Relaxed structures: AuCrS2

Biaxial strain was applied to AuCrS2 in the (10-10) plane. Positive strain is tensile. The atoms and the rest of the lattice relaxed, so that the only stress is the imposed one.

AuCrS2 (R-3m), spin-polarized, relaxed in HSE06:
{"group": "R-3m", "cell": {"a": 3.558, "c": 21.277}, "sites": [["Au", "3a", 0, 0, 0], ["Cr", "3b", 0, 0, 0.5], ["S", "6c", 0, 0, 0.1081]]}

AuCrS2 (R-3m), spin-polarized, relaxed in r2SCAN:
{"group": "R-3m", "cell": {"a": 3.536, "c": 21.344}, "sites": [["Au", "3a", 0, 0, 0], ["Cr", "3b", 0, 0, 0.5], ["S", "6c", 0, 0, 0.1077]]}

AuCrS2 (R-3m), spin-polarized, relaxed in r2SCAN50:
{"group": "R-3m", "cell": {"a": 3.554, "c": 21.247}, "sites": [["Au", "3a", 0, 0, 0], ["Cr", "3b", 0, 0, 0.5], ["S", "6c", 0, 0, 0.1077]]}

AuCrS2 (R-3m), -2% biaxial strain in the (10-10) plane, spin-polarized, relaxed in HSE06:
{"group": "C2/m", "cell": {"a": 6.283, "b": 3.486, "c": 7.239, "beta": 106.21}, "sites": [["Au", "2a", 0, 0, 0], ["Cr", "2d", 0, 0.5, 0.5], ["S", "4i", 0.1147, 0, 0.326]]}

AuCrS2 (R-3m), -2% biaxial strain in the (10-10) plane, spin-polarized, relaxed in PBEsol:
{"group": "C2/m", "cell": {"a": 6.124, "b": 3.383, "c": 7.23, "beta": 106.19}, "sites": [["Au", "2a", 0, 0, 0], ["Cr", "2d", 0, 0.5, 0.5], ["S", "4i", 0.1139, 0, 0.3252]]}

AuCrS2 (R-3m), -2% biaxial strain in the (10-10) plane, spin-polarized, relaxed in r2SCAN:
{"group": "C2/m", "cell": {"a": 6.246, "b": 3.465, "c": 7.259, "beta": 106.15}, "sites": [["Au", "2a", 0, 0, 0], ["Cr", "2d", 0, 0.5, 0.5], ["S", "4i", 0.114, 0, 0.3247]]}

AuCrS2 (R-3m), -2% biaxial strain in the (10-10) plane, spin-polarized, relaxed in r2SCAN50:
{"group": "C2/m", "cell": {"a": 6.268, "b": 3.481, "c": 7.214, "beta": 105.79}, "sites": [["Au", "2a", 0, 0, 0], ["Cr", "2d", 0, 0.5, 0.5], ["S", "4i", 0.1154, 0, 0.3245]]}

AuCrS2 (R-3m), -1% biaxial strain in the (10-10) plane, spin-polarized, relaxed in HSE06:
{"group": "C2/m", "cell": {"a": 6.22, "b": 3.522, "c": 7.316, "beta": 106.29}, "sites": [["Au", "2a", 0, 0, 0], ["Cr", "2d", 0, 0.5, 0.5], ["S", "4i", 0.1109, 0, 0.3251]]}

AuCrS2 (R-3m), -1% biaxial strain in the (10-10) plane, spin-polarized, relaxed in PBEsol:
{"group": "C2/m", "cell": {"a": 6.05, "b": 3.418, "c": 7.298, "beta": 106.02}, "sites": [["Au", "2a", 0, 0, 0], ["Cr", "2d", 0, 0.5, 0.5], ["S", "4i", 0.1105, 0, 0.3242]]}

AuCrS2 (R-3m), -1% biaxial strain in the (10-10) plane, spin-polarized, relaxed in r2SCAN:
{"group": "C2/m", "cell": {"a": 6.183, "b": 3.5, "c": 7.334, "beta": 106.18}, "sites": [["Au", "2a", 0, 0, 0], ["Cr", "2d", 0, 0.5, 0.5], ["S", "4i", 0.1104, 0, 0.3238]]}

AuCrS2 (R-3m), -1% biaxial strain in the (10-10) plane, spin-polarized, relaxed in r2SCAN50:
{"group": "C2/m", "cell": {"a": 6.209, "b": 3.516, "c": 7.301, "beta": 106.13}, "sites": [["Au", "2a", 0, 0, 0], ["Cr", "2d", 0, 0.5, 0.5], ["S", "4i", 0.1109, 0, 0.3237]]}

AuCrS2 (R-3m), +1% biaxial strain in the (10-10) plane, spin-polarized, relaxed in HSE06:
{"group": "C2/m", "cell": {"a": 6.106, "b": 3.593, "c": 7.45, "beta": 105.91}, "sites": [["Au", "2a", 0, 0, 0], ["Cr", "2d", 0, 0.5, 0.5], ["S", "4i", 0.1058, 0, 0.3236]]}

AuCrS2 (R-3m), +1% biaxial strain in the (10-10) plane, spin-polarized, relaxed in PBEsol:
{"group": "C2/m", "cell": {"a": 5.913, "b": 3.487, "c": 7.42, "beta": 105.34}, "sites": [["Au", "2a", 0, 0, 0], ["Cr", "2d", 0, 0.5, 0.5], ["S", "4i", 0.1054, 0, 0.3225]]}

AuCrS2 (R-3m), +1% biaxial strain in the (10-10) plane, spin-polarized, relaxed in r2SCAN:
{"group": "C2/m", "cell": {"a": 6.068, "b": 3.571, "c": 7.466, "beta": 105.75}, "sites": [["Au", "2a", 0, 0, 0], ["Cr", "2d", 0, 0.5, 0.5], ["S", "4i", 0.1054, 0, 0.3223]]}

AuCrS2 (R-3m), +1% biaxial strain in the (10-10) plane, spin-polarized, relaxed in r2SCAN50:
{"group": "C2/m", "cell": {"a": 6.104, "b": 3.587, "c": 7.444, "beta": 106.01}, "sites": [["Au", "2a", 0, 0, 0], ["Cr", "2d", 0, 0.5, 0.5], ["S", "4i", 0.1053, 0, 0.3224]]}

AuCrS2 (R-3m), +2% biaxial strain in the (10-10) plane, spin-polarized, relaxed in HSE06:
{"group": "C2/m", "cell": {"a": 6.054, "b": 3.628, "c": 7.513, "beta": 105.62}, "sites": [["Au", "2a", 0, 0, 0], ["Cr", "2d", 0, 0.5, 0.5], ["S", "4i", 0.1038, 0, 0.323]]}

AuCrS2 (R-3m), +2% biaxial strain in the (10-10) plane, spin-polarized, relaxed in PBEsol:
{"group": "C2/m", "cell": {"a": 5.85, "b": 3.522, "c": 7.479, "beta": 104.91}, "sites": [["Au", "2a", 0, 0, 0], ["Cr", "2d", 0, 0.5, 0.5], ["S", "4i", 0.1034, 0, 0.3219]]}

AuCrS2 (R-3m), +2% biaxial strain in the (10-10) plane, spin-polarized, relaxed in r2SCAN:
{"group": "C2/m", "cell": {"a": 6.015, "b": 3.606, "c": 7.529, "beta": 105.46}, "sites": [["Au", "2a", 0, 0, 0], ["Cr", "2d", 0, 0.5, 0.5], ["S", "4i", 0.1035, 0, 0.3217]]}

AuCrS2 (R-3m), +2% biaxial strain in the (10-10) plane, spin-polarized, relaxed in r2SCAN50:
{"group": "C2/m", "cell": {"a": 6.057, "b": 3.623, "c": 7.509, "beta": 105.8}, "sites": [["Au", "2a", 0, 0, 0], ["Cr", "2d", 0, 0.5, 0.5], ["S", "4i", 0.1033, 0, 0.3219]]}

AuCrS2 (R-3m), +2% biaxial strain in the (10-10) plane, other dimensions held, spin-polarized, relaxed in HSE06:
{"group": "C2/m", "cell": {"a": 6.161, "b": 3.628, "c": 7.521, "beta": 105.85}, "sites": [["Au", "2a", 0, 0, 0], ["Cr", "2d", 0, 0.5, 0.5], ["S", "4i", 0.1061, 0, 0.3237]]}

AuCrS2 (R-3m), +2% biaxial strain in the (10-10) plane, other dimensions held, spin-polarized, relaxed in PBEsol:
{"group": "C2/m", "cell": {"a": 5.98, "b": 3.522, "c": 7.497, "beta": 105.42}, "sites": [["Au", "2a", 0, 0, 0], ["Cr", "2d", 0, 0.5, 0.5], ["S", "4i", 0.1056, 0, 0.3228]]}

AuCrS2 (R-3m), +2% biaxial strain in the (10-10) plane, other dimensions held, spin-polarized, relaxed in r2SCAN:
{"group": "C2/m", "cell": {"a": 6.124, "b": 3.606, "c": 7.539, "beta": 105.71}, "sites": [["Au", "2a", 0, 0, 0], ["Cr", "2d", 0, 0.5, 0.5], ["S", "4i", 0.1056, 0, 0.3224]]}

AuCrS2 (R-3m), +2% biaxial strain in the (10-10) plane, other dimensions held, spin-polarized, relaxed in r2SCAN50:
{"group": "C2/m", "cell": {"a": 6.152, "b": 3.623, "c": 7.511, "beta": 105.84}, "sites": [["Au", "2a", 0, 0, 0], ["Cr", "2d", 0, 0.5, 0.5], ["S", "4i", 0.1057, 0, 0.3225]]}
